Relaxed structures: Ir2Rh

One point defect at a time was put into Ir2Rh: Rh vacancy; Ir-on-Rh antisite; Ir vacancy (next to 12 Ir). The perfect cell has 54 atoms. Its lattice was held, and the atoms relaxed.

A neutral Rh vacancy in Ir2Rh (P4/mmm), 54-atom cell, relaxed in r2SCAN:
{"group": "P4mm", "cell": {"a": 8.122, "c": 11.492}, "sites": [["Ir", "1a", 0, 0, 0.0018], ["Ir", "1b", 0.5, 0.5, 0.1662], ["Ir", "1b", 0.5, 0.5, 0.4997], ["Ir", "1b", 0.5, 0.5, 0.8341], ["Ir", "4d", 0.163, 0.163, 0.4977], ["Ir", "4d", 0.1647, 0.1647, 0.1679], ["Ir", "4d", 0.1666, 0.1666, 0.8338], ["Ir", "4d", 0.3325, 0.3325, 0.0006], ["Ir", "4e", 0, 0.3337, 0.0004], ["Ir", "4f", 0.1654, 0.5, 0.4993], ["Ir", "4f", 0.1661, 0.5, 0.1669], ["Ir", "4f", 0.1667, 0.5, 0.8339], ["Rh", "1a", 0, 0, 0.6643], ["Rh", "4d", 0.3314, 0.3314, 0.3346], ["Rh", "4d", 0.3327, 0.3327, 0.665], ["Rh", "4e", 0, 0.328, 0.3343], ["Rh", "4e", 0, 0.3341, 0.6656]]}

A neutral Rh vacancy in Ir2Rh (P4/mmm), 54-atom cell, relaxed in PBEsol:
{"group": "P4mm", "cell": {"a": 8.089, "c": 11.443}, "sites": [["Ir", "1a", 0, 0, 0.0017], ["Ir", "1b", 0.5, 0.5, 0.1665], ["Ir", "1b", 0.5, 0.5, 0.4997], ["Ir", "1b", 0.5, 0.5, 0.8337], ["Ir", "4d", 0.1634, 0.1634, 0.4977], ["Ir", "4d", 0.1647, 0.1647, 0.1683], ["Ir", "4d", 0.1666, 0.1666, 0.8336], ["Ir", "4d", 0.3325, 0.3325, 0.0006], ["Ir", "4e", 0, 0.3336, 0.0004], ["Ir", "4f", 0.1656, 0.5, 0.4993], ["Ir", "4f", 0.1661, 0.5, 0.1671], ["Ir", "4f", 0.1667, 0.5, 0.8336], ["Rh", "1a", 0, 0, 0.6643], ["Rh", "4d", 0.3316, 0.3316, 0.3346], ["Rh", "4d", 0.3326, 0.3326, 0.6649], ["Rh", "4e", 0, 0.3288, 0.3343], ["Rh", "4e", 0, 0.3338, 0.6655]]}

A neutral Ir-on-Rh antisite in Ir2Rh (P4/mmm), 54-atom cell, relaxed in r2SCAN:
{"group": "P4mm", "cell": {"a": 8.122, "c": 11.492}, "sites": [["Ir", "1a", 0, 0, 0.3345], ["Ir", "1a", 0, 0, 0.9995], ["Ir", "1b", 0.5, 0.5, 0.1662], ["Ir", "1b", 0.5, 0.5, 0.5], ["Ir", "1b", 0.5, 0.5, 0.8339], ["Ir", "4d", 0.1666, 0.1666, 0.1665], ["Ir", "4d", 0.1666, 0.1666, 0.8338], ["Ir", "4d", 0.1667, 0.1667, 0.4997], ["Ir", "4d", 0.3335, 0.3335, 0.9998], ["Ir", "4e", 0, 0.3333, 0], ["Ir", "4f", 0.1665, 0.5, 0.8338], ["Ir", "4f", 0.1667, 0.5, 0.1661], ["Ir", "4f", 0.1667, 0.5, 0.5001], ["Rh", "1a", 0, 0, 0.666], ["Rh", "4d", 0.3336, 0.3336, 0.6659], ["Rh", "4d", 0.3339, 0.3339, 0.3343], ["Rh", "4e", 0, 0.3326, 0.3343], ["Rh", "4e", 0, 0.3333, 0.6656]]}

A neutral Ir-on-Rh antisite in Ir2Rh (P4/mmm), 54-atom cell, relaxed in PBEsol:
{"group": "P4mm", "cell": {"a": 8.089, "c": 11.443}, "sites": [["Ir", "1a", 0, 0, 0.3345], ["Ir", "1a", 0, 0, 0.9996], ["Ir", "1b", 0.5, 0.5, 0.1665], ["Ir", "1b", 0.5, 0.5, 0.5001], ["Ir", "1b", 0.5, 0.5, 0.8335], ["Ir", "4d", 0.1666, 0.1666, 0.1667], ["Ir", "4d", 0.1666, 0.1666, 0.8334], ["Ir", "4d", 0.1668, 0.1668, 0.4998], ["Ir", "4d", 0.3335, 0.3335, 0.9998], ["Ir", "4e", 0, 0.3333, 0], ["Ir", "4f", 0.1665, 0.5, 0.8334], ["Ir", "4f", 0.1667, 0.5, 0.1665], ["Ir", "4f", 0.1667, 0.5, 0.5001], ["Rh", "1a", 0, 0, 0.666], ["Rh", "4d", 0.3336, 0.3336, 0.6659], ["Rh", "4d", 0.3338, 0.3338, 0.3343], ["Rh", "4e", 0, 0.3327, 0.3344], ["Rh", "4e", 0, 0.3333, 0.6656]]}

A neutral Ir vacancy (next to 12 Ir) in Ir2Rh (P4/mmm), 54-atom cell, relaxed in r2SCAN:
{"group": "P4/mmm", "cell": {"a": 8.122, "c": 11.492}, "sites": [["Ir", "1d", 0.5, 0.5, 0.5], ["Ir", "2h", 0.5, 0.5, 0.1656], ["Ir", "4j", 0.3307, 0.3307, 0], ["Ir", "4k", 0.1667, 0.1667, 0.5], ["Ir", "4l", 0, 0.3306, 0], ["Ir", "4o", 0.1662, 0.5, 0.5], ["Ir", "8r", 0.1631, 0.1631, 0.1629], ["Ir", "8t", 0.1663, 0.5, 0.1663], ["Rh", "2g", 0, 0, 0.3325], ["Rh", "8r", 0.3323, 0.3323, 0.3339], ["Rh", "8s", 0, 0.3336, 0.3338]]}

A neutral Ir vacancy (next to 12 Ir) in Ir2Rh (P4/mmm), 54-atom cell, relaxed in PBEsol:
{"group": "P4/mmm", "cell": {"a": 8.089, "c": 11.443}, "sites": [["Ir", "1d", 0.5, 0.5, 0.5], ["Ir", "2h", 0.5, 0.5, 0.1659], ["Ir", "4j", 0.331, 0.331, 0], ["Ir", "4k", 0.1668, 0.1668, 0.5], ["Ir", "4l", 0, 0.3306, 0], ["Ir", "4o", 0.1664, 0.5, 0.5], ["Ir", "8r", 0.1634, 0.1634, 0.1634], ["Ir", "8t", 0.1662, 0.5, 0.1665], ["Rh", "2g", 0, 0, 0.3328], ["Rh", "8r", 0.3323, 0.3323, 0.3338], ["Rh", "8s", 0, 0.3335, 0.3339]]}
